Relaxed structures: Y2I3

In Y2I3, one Y atom in 12 (9-fold site) was replaced by Ti, Zr or La. All runs used one cell of 30 atoms, in which the atoms and the lattice relaxed.

Y2I3 (C2/m), relaxed in r2SCAN+D3(BJ)-ATM:
{"group": "C2/m", "cell": {"a": 18.809, "b": 4.073, "c": 10.948, "beta": 110.04}, "sites": [["I", "4i", 0.0819, 0.5, 0.2479], ["I", "4i", 0.1426, 0, 0.9618], ["I", "4i", 0.204, 0.5, 0.6324], ["Y", "4i", 0.0779, 0.5, 0.7471], ["Y", "4i", 0.0797, 0, 0.4659]]}

Y2I3 (C2/m), relaxed in HSE06+D3(BJ):
{"group": "C2/m", "cell": {"a": 18.162, "b": 4.002, "c": 10.653, "beta": 110.34}, "sites": [["I", "4i", 0.0812, 0.5, 0.2397], ["I", "4i", 0.1459, 0, 0.9714], ["I", "4i", 0.2102, 0.5, 0.6324], ["Y", "4i", 0.0812, 0, 0.4633], ["Y", "4i", 0.0816, 0.5, 0.7503]]}

Ti substituting for Y (9-fold site) in Y2I3 (C2/m), 1 in 12, spin-polarized, relaxed in r2SCAN+D3(BJ):
30
Lattice="3.7846 0 -10.2124 -9.3489 -6.0618 -0.0381 -9.3489 6.0618 -0.0381" pbc="T T T"
I -8.391 -2.021 -9.905
I -8.369 2.013 -9.879
I 0.98 0.008 -9.841
Y -7.938 -4.015 -7.679
Y -7.938 -0.026 -7.679
Y -7.947 4.041 -7.677
I -4.928 4.041 -7.715
I -4.967 -3.927 -7.615
I -4.967 -0.114 -7.615
I -1.405 -2.021 -6.5
I -10.768 0.008 -6.545
I -1.419 2.012 -6.506
Y -15.138 0.037 -5.529
Y -5.789 1.983 -5.491
Ti -6.163 -2.021 -5.418
Y -9.115 -2.021 -4.801
Y 0.273 -0.004 -4.769
Y -9.076 2.025 -4.807
I -13.518 2.127 -3.886
I -13.449 -2.021 -3.811
I -4.169 -0.107 -3.848
I -9.934 -4.049 -2.565
Y -6.897 -4.013 -2.627
I -9.934 0.008 -2.565
Y -6.897 -0.029 -2.627
I -9.933 4.041 -2.563
Y -6.908 4.041 -2.619
I -6.528 -2.021 -0.387
I -15.908 0.012 -0.447
I -6.559 2.008 -0.409

Ti substituting for Y (9-fold site) in Y2I3 (C2/m), 1 in 12, spin-polarized, relaxed in rVV10:
30
Lattice="3.7621 0 -10.127 -9.2893 -6.0941 -0.0363 -9.2893 6.0941 -0.0363" pbc="T T T"
I -8.378 -2.031 -9.863
I 0.952 0.014 -9.812
I -8.337 2.017 -9.849
I -4.859 4.063 -7.72
Y -7.887 -4.032 -7.612
I -4.901 -3.939 -7.597
I -4.901 -0.124 -7.597
Y -7.887 -0.031 -7.612
Y -7.898 4.063 -7.631
I -1.44 -2.031 -6.463
I -10.755 0.016 -6.513
I -1.466 2.015 -6.477
Y -15.007 0.027 -5.495
Y -5.718 2.004 -5.459
Ti -6.184 -2.031 -5.369
Y -9.023 2.037 -4.754
Y -9.126 -2.031 -4.736
Y 0.266 -0.005 -4.718
I -13.286 -2.031 -3.759
I -4.082 -0.116 -3.812
I -13.371 2.147 -3.848
Y -6.836 -4.027 -2.61
Y -6.836 -0.036 -2.61
Y -6.839 4.063 -2.579
I -9.895 -4.078 -2.474
I -9.895 0.016 -2.474
I -9.885 4.063 -2.477
I -15.794 0.024 -0.387
I -6.505 2.008 -0.35
I -6.475 -2.031 -0.336

Ti substituting for Y (9-fold site) in Y2I3 (C2/m), 1 in 12, spin-polarized, relaxed in r2SCAN+D3(BJ)-ATM:
30
Lattice="3.7936 0 -10.2482 -9.3827 -6.0671 -0.0426 -9.3827 6.0671 -0.0426" pbc="T T T"
I -8.417 -2.022 -9.933
I 0.989 0.008 -9.863
I -8.393 2.015 -9.906
Y -7.963 -4.019 -7.705
Y -7.963 -0.026 -7.705
Y -7.972 4.045 -7.703
I -4.951 4.045 -7.733
I -4.99 -3.931 -7.633
I -4.99 -0.114 -7.633
I -10.796 0.008 -6.574
I -1.4 -2.022 -6.525
I -1.413 2.014 -6.531
Y -15.201 0.038 -5.552
Y -5.818 1.985 -5.51
Ti -6.191 -2.022 -5.438
Y -9.144 -2.022 -4.827
Y 0.276 -0.004 -4.791
Y -9.106 2.026 -4.833
I -4.201 -0.106 -3.863
I -13.584 2.129 -3.905
I -13.515 -2.022 -3.831
I -9.971 -4.052 -2.593
Y -6.932 -4.016 -2.646
I -9.971 0.008 -2.593
Y -6.932 -0.029 -2.646
I -9.97 4.045 -2.591
Y -6.943 4.045 -2.638
I -15.971 0.012 -0.47
I -6.558 -2.022 -0.405
I -6.589 2.01 -0.427

Ti substituting for Y (9-fold site) in Y2I3 (C2/m), 1 in 12, spin-polarized, relaxed in HSE06+D3(BJ):
30
Lattice="3.7051 0 -9.9626 -9.0643 -5.9584 -0.0045 -9.0643 5.9584 -0.0045" pbc="T T T"
I -8.138 -1.986 -9.699
I 0.953 0.007 -9.677
I -8.111 1.979 -9.682
I -4.735 3.972 -7.571
Y -7.715 -3.952 -7.481
I -4.771 -3.854 -7.468
I -4.771 -0.119 -7.468
Y -7.715 -0.02 -7.481
Y -7.721 3.972 -7.479
I -1.424 -1.986 -6.328
I -10.51 0.011 -6.341
I -1.446 1.976 -6.336
Y -14.622 0.037 -5.357
Y -5.558 1.949 -5.353
Ti -5.934 -1.986 -5.273
Y -8.871 -1.986 -4.617
Y 0.258 -0.004 -4.625
Y -8.806 1.99 -4.63
I -12.921 -1.986 -3.673
I -3.929 -0.111 -3.742
I -12.994 2.097 -3.747
Y -6.627 -3.949 -2.51
Y -6.627 -0.023 -2.51
Y -6.632 3.972 -2.501
I -9.634 -3.983 -2.39
I -9.634 0.011 -2.39
I -9.626 3.972 -2.39
I -6.317 -1.986 -0.277
I -15.421 0.014 -0.292
I -6.357 1.972 -0.288

Zr substituting for Y (9-fold site) in Y2I3 (C2/m), 1 in 12, spin-polarized, relaxed in r2SCAN+D3(BJ):
30
Lattice="3.7885 0 -10.2313 -9.3546 -6.0667 -0.0367 -9.3546 6.0667 -0.0367" pbc="T T T"
I -8.402 -2.022 -9.931
I 0.987 0 -9.868
I -8.368 2.023 -9.904
Y -7.95 -4.023 -7.708
Y -7.95 -0.021 -7.708
Y -7.951 4.044 -7.691
I -4.931 4.044 -7.727
I -4.966 -3.949 -7.635
I -4.966 -0.096 -7.635
I -10.776 0.014 -6.559
I -1.4 -2.022 -6.501
I -1.421 2.008 -6.523
Y -15.152 0.029 -5.535
Y -5.798 1.993 -5.498
Zr -6.135 -2.022 -5.426
Y -9.148 -2.022 -4.802
Y 0.287 0.003 -4.781
Y -9.067 2.02 -4.817
I -4.169 -0.093 -3.85
I -13.523 2.115 -3.887
I -13.454 -2.022 -3.818
I -9.944 -4.06 -2.566
Y -6.904 -4.02 -2.612
I -9.944 0.015 -2.566
Y -6.904 -0.025 -2.612
I -9.932 4.044 -2.578
Y -6.908 4.044 -2.622
I -6.552 -2.022 -0.37
I -15.912 0.005 -0.438
I -6.557 2.017 -0.401

Zr substituting for Y (9-fold site) in Y2I3 (C2/m), 1 in 12, spin-polarized, relaxed in rVV10:
30
Lattice="3.7727 0 -10.1482 -9.3016 -6.0962 -0.0312 -9.3016 6.0962 -0.0312" pbc="T T T"
I -8.384 -2.032 -9.89
I -8.346 2.027 -9.869
I 0.955 0.005 -9.838
I -4.87 4.064 -7.728
Y -7.908 -4.037 -7.639
I -4.901 -3.965 -7.628
I -4.901 -0.099 -7.628
Y -7.908 -0.027 -7.639
Y -7.91 4.064 -7.638
I -1.437 -2.032 -6.462
I -10.773 0.022 -6.523
I -1.471 2.01 -6.492
Y -15.034 0.025 -5.496
Y -5.732 2.007 -5.465
Zr -6.106 -2.032 -5.383
Y -9.023 2.03 -4.76
Y -9.173 -2.032 -4.731
Y 0.278 0.002 -4.728
I -13.301 -2.032 -3.764
I -4.075 -0.097 -3.808
I -13.377 2.129 -3.839
Y -6.847 -4.032 -2.59
Y -6.847 -0.032 -2.59
Y -6.843 4.064 -2.583
I -9.911 -4.088 -2.468
I -9.911 0.023 -2.468
I -9.889 4.064 -2.486
I -15.811 0.014 -0.372
I -6.493 -2.032 -0.316
I -6.51 2.018 -0.341

Zr substituting for Y (9-fold site) in Y2I3 (C2/m), 1 in 12, spin-polarized, relaxed in r2SCAN+D3(BJ)-ATM:
30
Lattice="3.7986 0 -10.2666 -9.389 -6.072 -0.0403 -9.389 6.072 -0.0403" pbc="T T T"
I -8.429 -2.024 -9.957
I 0.996 -0.001 -9.889
I -8.393 2.025 -9.93
Y -7.975 -4.026 -7.733
I -4.989 -3.952 -7.652
I -4.989 -0.096 -7.652
Y -7.975 -0.022 -7.733
Y -7.976 4.048 -7.715
I -4.954 4.048 -7.743
I -10.804 0.014 -6.587
I -1.394 -2.024 -6.525
I -1.415 2.01 -6.546
Y -15.216 0.03 -5.556
Y -5.827 1.994 -5.516
Zr -6.163 -2.024 -5.445
Y -9.177 -2.024 -4.827
Y 0.291 0.003 -4.802
Y -9.098 2.021 -4.842
I -4.2 -0.093 -3.865
I -13.589 2.117 -3.905
I -13.52 -2.024 -3.837
I -9.98 -4.063 -2.592
Y -6.938 -4.023 -2.629
I -9.98 0.015 -2.592
Y -6.938 -0.025 -2.629
I -9.969 4.048 -2.605
Y -6.942 4.048 -2.64
I -15.976 0.005 -0.459
I -6.584 -2.024 -0.387
I -6.587 2.019 -0.419

Zr substituting for Y (9-fold site) in Y2I3 (C2/m), 1 in 12, spin-polarized, relaxed in HSE06+D3(BJ):
30
Lattice="3.7101 0 -9.9788 -9.0631 -5.9635 0.0004 -9.0631 5.9635 0.0004" pbc="T T T"
I -8.135 -1.988 -9.718
I 0.959 0.001 -9.7
I -8.104 1.987 -9.7
I -4.731 3.976 -7.581
Y -7.719 -3.958 -7.501
I -4.764 -3.871 -7.478
I -4.764 -0.105 -7.478
Y -7.719 -0.018 -7.501
Y -7.719 3.976 -7.489
I -1.418 -1.988 -6.324
I -10.511 0.018 -6.348
I -1.448 1.97 -6.349
Y -14.619 0.026 -5.356
Y -5.555 1.962 -5.356
Zr -5.901 -1.988 -5.276
Y -8.898 -1.988 -4.612
Y 0.275 0.001 -4.635
Y -8.788 1.986 -4.634
I -12.908 -1.988 -3.673
I -3.923 -0.102 -3.748
I -12.987 2.09 -3.747
Y -6.623 -3.954 -2.494
Y -6.623 -0.022 -2.494
Y -6.621 3.976 -2.497
I -9.635 -3.996 -2.384
I -9.635 0.02 -2.384
I -9.617 3.976 -2.399
I -6.338 -1.988 -0.257
I -15.419 0.01 -0.276
I -6.356 1.978 -0.276

La substituting for Y (9-fold site) in Y2I3 (C2/m), 1 in 12, relaxed in r2SCAN+D3(BJ):
30
Lattice="3.7459 0 -10.2752 -9.3226 -6.1484 -0.0644 -9.3226 6.1484 -0.0644" pbc="T T T"
I -8.374 -2.049 -9.965
I 0.896 -0.014 -9.882
I -8.427 2.063 -9.946
I -4.975 -4.238 -7.907
I -4.975 0.139 -7.907
Y -7.998 -4.106 -7.765
Y -7.998 0.007 -7.765
I -5.013 4.099 -7.795
Y -8.036 4.099 -7.73
I -10.781 -0.021 -6.556
I -1.531 -2.049 -6.474
I -1.458 2.07 -6.492
La -5.554 -2.049 -5.608
Y -15.175 -0.014 -5.616
Y -5.853 2.064 -5.551
Y -8.97 -2.049 -4.87
Y 0.218 0.011 -4.777
Y -9.105 2.038 -4.841
I -13.472 -2.049 -3.906
I -13.398 1.909 -3.794
I -4.075 0.141 -3.729
Y -6.943 4.099 -2.663
I -9.928 -4.078 -2.615
Y -6.909 -4.109 -2.636
I -9.928 -0.021 -2.615
Y -6.909 0.01 -2.636
I -9.961 4.099 -2.608
I -15.822 -0.02 -0.519
I -6.5 2.07 -0.455
I -6.533 -2.049 -0.437

La substituting for Y (9-fold site) in Y2I3 (C2/m), 1 in 12, relaxed in rVV10:
30
Lattice="3.732 0 -10.1981 -9.2678 -6.179 -0.0566 -9.2678 6.179 -0.0566" pbc="T T T"
I -8.336 -2.06 -9.939
I 0.884 -0.015 -9.863
I -8.384 2.074 -9.92
I -4.924 -4.259 -7.909
I -4.924 0.14 -7.909
I -4.956 4.119 -7.794
Y -7.963 -4.126 -7.71
Y -7.963 0.006 -7.71
Y -8 4.119 -7.674
I -10.777 -0.022 -6.515
I -1.51 2.082 -6.459
I -1.585 -2.06 -6.441
La -5.477 -2.06 -5.578
Y -15.065 -0.013 -5.573
Y -5.797 2.073 -5.516
Y -8.924 -2.06 -4.814
Y -9.073 2.046 -4.782
Y 0.195 0.013 -4.726
I -13.332 -2.06 -3.846
I -3.99 0.142 -3.675
I -13.257 1.917 -3.731
Y -6.852 -4.128 -2.598
Y -6.852 0.009 -2.598
Y -6.888 4.119 -2.626
I -9.89 -4.096 -2.52
I -9.89 -0.023 -2.52
I -9.925 4.119 -2.517
I -6.475 -2.06 -0.368
I -15.695 -0.023 -0.448
I -6.428 2.083 -0.391

La substituting for Y (9-fold site) in Y2I3 (C2/m), 1 in 12, relaxed in r2SCAN+D3(BJ)-ATM:
30
Lattice="3.7544 0 -10.3102 -9.3548 -6.1535 -0.0686 -9.3548 6.1535 -0.0686" pbc="T T T"
I -8.401 -2.051 -9.991
I -8.456 2.064 -9.972
I 0.899 -0.013 -9.903
I -4.997 -4.242 -7.925
I -4.997 0.139 -7.925
Y -8.022 -4.11 -7.79
Y -8.022 0.007 -7.79
Y -8.06 4.102 -7.756
I -5.035 4.102 -7.812
I -10.808 -0.02 -6.583
I -1.524 -2.051 -6.497
I -1.453 2.071 -6.514
La -5.582 -2.051 -5.626
Y -15.234 -0.014 -5.639
Y -5.879 2.065 -5.57
Y -8.999 -2.051 -4.895
Y -9.132 2.04 -4.866
Y 0.222 0.011 -4.798
I -13.533 -2.051 -3.927
I -13.459 1.911 -3.814
I -4.104 0.14 -3.745
Y -6.941 -4.112 -2.655
Y -6.941 0.01 -2.655
Y -6.974 4.102 -2.681
I -9.962 -4.082 -2.641
I -9.962 -0.02 -2.641
I -9.994 4.102 -2.634
I -6.562 -2.051 -0.455
I -15.887 -0.019 -0.54
I -6.532 2.071 -0.471

La substituting for Y (9-fold site) in Y2I3 (C2/m), 1 in 12, relaxed in HSE06+D3(BJ):
30
Lattice="3.6777 0 -10.0181 -9.0382 -6.0446 -0.021 -9.0382 6.0446 -0.021" pbc="T T T"
I -8.083 -2.015 -9.752
I 0.91 -0.015 -9.711
I -8.128 2.03 -9.732
I -4.787 -4.168 -7.75
I -4.787 0.138 -7.75
Y -7.775 -4.036 -7.55
Y -7.775 0.006 -7.55
I -4.818 4.03 -7.637
Y -7.814 4.03 -7.515
I -1.563 -2.015 -6.295
I -10.525 -0.023 -6.335
I -1.487 2.038 -6.314
La -5.323 -2.015 -5.459
Y -14.66 -0.013 -5.421
Y -5.622 2.028 -5.4
Y -8.708 -2.015 -4.678
Y 0.194 0.013 -4.626
Y -8.844 2.002 -4.647
I -12.95 -2.015 -3.739
I -3.837 0.141 -3.609
I -12.876 1.873 -3.63
Y -6.634 -4.039 -2.506
Y -6.634 0.009 -2.506
Y -6.672 4.03 -2.534
I -9.622 -4.006 -2.424
I -9.622 -0.024 -2.424
I -9.659 4.03 -2.42
I -6.318 -2.015 -0.304
I -15.3 -0.023 -0.35
I -6.262 2.037 -0.329
